Relaxed structures: Ba2ZnF6

Biaxial strain was applied to Ba2ZnF6 in the (110) plane. Positive strain is tensile. The atoms and the rest of the lattice relaxed, so that the only stress is the imposed one.

Ba2ZnF6 (I4/mmm), unstable to distortion according to a learned potential, relaxed in HSE06 (VASP):
{"group": "I4/mmm", "cell": {"a": 4.137, "c": 16.21}, "sites": [["Ba", "4e", 0, 0, 0.3477], ["F", "4c", 0, 0.5, 0], ["F", "4d", 0, 0.5, 0.25], ["F", "4e", 0, 0, 0.1208], ["Zn", "2a", 0, 0, 0]]}

Ba2ZnF6 (I4/mmm), unstable to distortion according to a learned potential, relaxed in PBEsol (VASP):
{"group": "I4/mmm", "cell": {"a": 4.106, "c": 15.84}, "sites": [["Ba", "4e", 0, 0, 0.3487], ["F", "4c", 0, 0.5, 0], ["F", "4d", 0, 0.5, 0.25], ["F", "4e", 0, 0, 0.1229], ["Zn", "2a", 0, 0, 0]]}

Ba2ZnF6 (I4/mmm), unstable to distortion according to a learned potential, relaxed in r2SCAN (VASP):
{"group": "I4/mmm", "cell": {"a": 4.12, "c": 15.966}, "sites": [["Ba", "4e", 0, 0, 0.3494], ["F", "4c", 0, 0.5, 0], ["F", "4d", 0, 0.5, 0.25], ["F", "4e", 0, 0, 0.1217], ["Zn", "2a", 0, 0, 0]]}

Ba2ZnF6 (I4/mmm), unstable to distortion according to a learned potential, relaxed in AM05 (SIESTA):
{"group": "I4/mmm", "cell": {"a": 4.123, "c": 15.697}, "sites": [["Ba", "4e", 0, 0, 0.3498], ["F", "4c", 0, 0.5, 0], ["F", "4d", 0, 0.5, 0.25], ["F", "4e", 0, 0, 0.1232], ["Zn", "2a", 0, 0, 0]]}

Ba2ZnF6 (I4/mmm), -1% biaxial strain in the (110) plane, relaxed in HSE06 (VASP):
{"group": "Fmmm", "cell": {"a": 5.793, "b": 5.912, "c": 16.046}, "sites": [["Ba", "8i", 0, 0, 0.348], ["F", "8e", 0.25, 0.25, 0], ["F", "8f", 0.25, 0.25, 0.25], ["F", "8i", 0, 0, 0.1216], ["Zn", "4a", 0, 0, 0]]}

Ba2ZnF6 (I4/mmm), -1% biaxial strain in the (110) plane, relaxed in PBEsol (VASP):
{"group": "Fmmm", "cell": {"a": 5.748, "b": 5.87, "c": 15.681}, "sites": [["Ba", "8i", 0, 0, 0.349], ["F", "8e", 0.25, 0.25, 0], ["F", "8f", 0.25, 0.25, 0.25], ["F", "8i", 0, 0, 0.1237], ["Zn", "4a", 0, 0, 0]]}

Ba2ZnF6 (I4/mmm), -1% biaxial strain in the (110) plane, relaxed in r2SCAN (VASP):
{"group": "Fmmm", "cell": {"a": 5.768, "b": 5.888, "c": 15.809}, "sites": [["Ba", "8i", 0, 0, 0.3497], ["F", "8e", 0.25, 0.25, 0], ["F", "8f", 0.25, 0.25, 0.25], ["F", "8i", 0, 0, 0.1225], ["Zn", "4a", 0, 0, 0]]}

Ba2ZnF6 (I4/mmm), -1% biaxial strain in the (110) plane, relaxed in AM05 (SIESTA):
{"group": "Fmmm", "cell": {"a": 5.773, "b": 5.893, "c": 15.535}, "sites": [["Ba", "8i", 0, 0, 0.35], ["F", "8e", 0.25, 0.25, 0], ["F", "8f", 0.25, 0.25, 0.25], ["F", "8i", 0, 0, 0.124], ["Zn", "4a", 0, 0, 0]]}

Ba2ZnF6 (I4/mmm), -2% biaxial strain in the (110) plane, relaxed in HSE06 (VASP):
{"group": "Fmmm", "cell": {"a": 5.734, "b": 5.977, "c": 15.884}, "sites": [["Ba", "8i", 0, 0, 0.3482], ["F", "8e", 0.25, 0.25, 0], ["F", "8f", 0.25, 0.25, 0.25], ["F", "8i", 0, 0, 0.1223], ["Zn", "4a", 0, 0, 0]]}

Ba2ZnF6 (I4/mmm), -2% biaxial strain in the (110) plane, relaxed in PBEsol (VASP):
{"group": "Fmmm", "cell": {"a": 5.69, "b": 5.937, "c": 15.523}, "sites": [["Ba", "8i", 0, 0, 0.3493], ["F", "8e", 0.25, 0.25, 0], ["F", "8f", 0.25, 0.25, 0.25], ["F", "8i", 0, 0, 0.1245], ["Zn", "4a", 0, 0, 0]]}

Ba2ZnF6 (I4/mmm), -2% biaxial strain in the (110) plane, relaxed in r2SCAN (VASP):
{"group": "Fmmm", "cell": {"a": 5.71, "b": 5.952, "c": 15.65}, "sites": [["Ba", "8i", 0, 0, 0.3499], ["F", "8e", 0.25, 0.25, 0], ["F", "8f", 0.25, 0.25, 0.25], ["F", "8i", 0, 0, 0.1233], ["Zn", "4a", 0, 0, 0]]}

Ba2ZnF6 (I4/mmm), -2% biaxial strain in the (110) plane, relaxed in AM05 (SIESTA):
{"group": "Fmmm", "cell": {"a": 5.715, "b": 5.959, "c": 15.378}, "sites": [["Ba", "8i", 0, 0, 0.3503], ["F", "8e", 0.25, 0.25, 0], ["F", "8f", 0.25, 0.25, 0.25], ["F", "8i", 0, 0, 0.1248], ["Zn", "4a", 0, 0, 0]]}

Ba2ZnF6 (I4/mmm), -3% biaxial strain in the (110) plane, relaxed in HSE06 (VASP):
{"group": "Fmmm", "cell": {"a": 5.676, "b": 6.043, "c": 15.722}, "sites": [["Ba", "8i", 0, 0, 0.3485], ["F", "8e", 0.25, 0.25, 0], ["F", "8f", 0.25, 0.25, 0.25], ["F", "8i", 0, 0, 0.1231], ["Zn", "4a", 0, 0, 0]]}

Ba2ZnF6 (I4/mmm), -3% biaxial strain in the (110) plane, relaxed in PBEsol (VASP):
{"group": "Fmmm", "cell": {"a": 5.632, "b": 6.008, "c": 15.365}, "sites": [["Ba", "8i", 0, 0, 0.3495], ["F", "8e", 0.25, 0.25, 0], ["F", "8f", 0.25, 0.25, 0.25], ["F", "8i", 0, 0, 0.1253], ["Zn", "4a", 0, 0, 0]]}

Ba2ZnF6 (I4/mmm), -3% biaxial strain in the (110) plane, relaxed in r2SCAN (VASP):
{"group": "Fmmm", "cell": {"a": 5.651, "b": 6.019, "c": 15.49}, "sites": [["Ba", "8i", 0, 0, 0.3501], ["F", "8e", 0.25, 0.25, 0], ["F", "8f", 0.25, 0.25, 0.25], ["F", "8i", 0, 0, 0.1241], ["Zn", "4a", 0, 0, 0]]}

Ba2ZnF6 (I4/mmm), -3% biaxial strain in the (110) plane, relaxed in AM05 (SIESTA):
{"group": "Fmmm", "cell": {"a": 5.657, "b": 6.027, "c": 15.221}, "sites": [["Ba", "8i", 0, 0, 0.3504], ["F", "8e", 0.25, 0.25, 0], ["F", "8f", 0.25, 0.25, 0.25], ["F", "8i", 0, 0, 0.1257], ["Zn", "4a", 0, 0, 0]]}

Ba2ZnF6 (I4/mmm), -3% biaxial strain in the (110) plane, other dimensions held, relaxed in HSE06 (VASP):
{"group": "Fmmm", "cell": {"a": 5.676, "b": 5.851, "c": 15.722}, "sites": [["Ba", "8i", 0, 0, 0.3493], ["F", "8e", 0.25, 0.25, 0], ["F", "8f", 0.25, 0.25, 0.25], ["F", "8i", 0, 0, 0.1234], ["Zn", "4a", 0, 0, 0]]}

Ba2ZnF6 (I4/mmm), -3% biaxial strain in the (110) plane, other dimensions held, relaxed in PBEsol (VASP):
{"group": "Fmmm", "cell": {"a": 5.632, "b": 5.807, "c": 15.365}, "sites": [["Ba", "8i", 0, 0, 0.3505], ["F", "8e", 0.25, 0.25, 0], ["F", "8f", 0.25, 0.25, 0.25], ["F", "8i", 0, 0, 0.1257], ["Zn", "4a", 0, 0, 0]]}

Ba2ZnF6 (I4/mmm), -3% biaxial strain in the (110) plane, other dimensions held, relaxed in r2SCAN (VASP):
{"group": "Fmmm", "cell": {"a": 5.651, "b": 5.826, "c": 15.49}, "sites": [["Ba", "8i", 0, 0, 0.351], ["F", "8e", 0.25, 0.25, 0], ["F", "8f", 0.25, 0.25, 0.25], ["F", "8i", 0, 0, 0.1244], ["Zn", "4a", 0, 0, 0]]}

Ba2ZnF6 (I4/mmm), -3% biaxial strain in the (110) plane, other dimensions held, relaxed in AM05 (SIESTA):
{"group": "Fmmm", "cell": {"a": 5.657, "b": 5.832, "c": 15.221}, "sites": [["Ba", "8i", 0, 0, 0.3513], ["F", "8e", 0.25, 0.25, 0], ["F", "8f", 0.25, 0.25, 0.25], ["F", "8i", 0, 0, 0.126], ["Zn", "4a", 0, 0, 0]]}
